Relaxed structures: AgCu2

Films of AgCu2 were cut with (110) or (101) faces. Each has the bulk's composition, and bare surfaces. Indices refer to the conventional cell of the ordered crystal (I4/mmm). On the cubic axes of the simpler crystal in which Cu and Ag aren't told apart, (110) is of the type {100} and (101) is of the type {331}. The in-plane lattice was held at the bulk's, and all atoms relaxed.

AgCu2 (I4/mmm), relaxed in r2SCAN:
{"group": "I4/mmm", "cell": {"a": 2.746, "c": 10.686}, "sites": [["Ag", "2a", 0, 0, 0], ["Cu", "4e", 0, 0, 0.3223]]}

AgCu2 (I4/mmm), relaxed in PBEsol:
{"group": "I4/mmm", "cell": {"a": 2.727, "c": 10.621}, "sites": [["Ag", "2a", 0, 0, 0], ["Cu", "4e", 0, 0, 0.3231]]}

The (110) surface of AgCu2 (I4/mmm), 9.6 Å film, relaxed in r2SCAN:
15
Lattice="3.8832 0 0 -1.9416 5.3448 0 0 0 20.7131" pbc="T T F"
Ag 1.942 0 6.374
Cu 0 1.913 6.622
Cu 1.942 3.432 6.622
Ag 0 0 8.393
Cu 1.942 1.863 8.429
Cu 0 3.482 8.429
Ag 1.942 0 10.357
Cu 0 1.904 10.357
Cu 1.942 3.441 10.357
Ag 0 0 12.32
Cu 1.942 1.863 12.284
Cu 0 3.482 12.284
Cu 0 1.913 14.091
Cu 1.942 3.432 14.091
Ag 1.942 0 14.339

The (110) surface of AgCu2 (I4/mmm), 9.6 Å film, relaxed in PBEsol:
15
Lattice="3.8565 0 0 -1.9283 5.3101 0 0 0 20.7131" pbc="T T F"
Ag 1.928 0 6.41
Cu 0 1.891 6.638
Cu 1.928 3.419 6.638
Ag 0 0 8.41
Cu 1.928 1.845 8.44
Cu 0 3.465 8.44
Ag 1.928 0 10.357
Cu 0 1.883 10.357
Cu 1.928 3.427 10.357
Ag 0 0 12.303
Cu 1.928 1.845 12.273
Cu 0 3.465 12.273
Cu 0 1.891 14.075
Cu 1.928 3.419 14.075
Ag 1.928 0 14.303

The (101) surface of AgCu2 (I4/mmm), 10.6 Å film, relaxed in r2SCAN:
12
Lattice="2.7458 0 0 -1.3729 5.5183 0 0 0 22.6305" pbc="T T F"
Cu 0 4.046 6.74
Ag 0 0.775 7.183
Cu 1.373 2.813 8.292
Cu 0 4.736 9.118
Ag 0 1.32 9.997
Cu 1.373 3.554 10.822
Cu 0 5.377 11.808
Ag 0 2.094 12.633
Cu 1.373 4.196 13.512
Cu 1.373 0.601 14.339
Ag 0 2.638 15.447
Cu 1.373 4.885 15.89

The (101) surface of AgCu2 (I4/mmm), 10.6 Å film, relaxed in PBEsol:
12
Lattice="2.727 0 0 -1.3635 5.4824 0 0 0 22.6305" pbc="T T F"
Cu 0 4.024 6.754
Ag 0 0.763 7.226
Cu 1.363 2.789 8.307
Cu 0 4.713 9.13
Ag 0 1.315 10.005
Cu 1.363 3.522 10.828
Cu 0 5.351 11.803
Ag 0 2.076 12.625
Cu 1.363 4.16 13.501
Cu 1.363 0.602 14.323
Ag 0 2.628 15.405
Cu 1.363 4.85 15.876
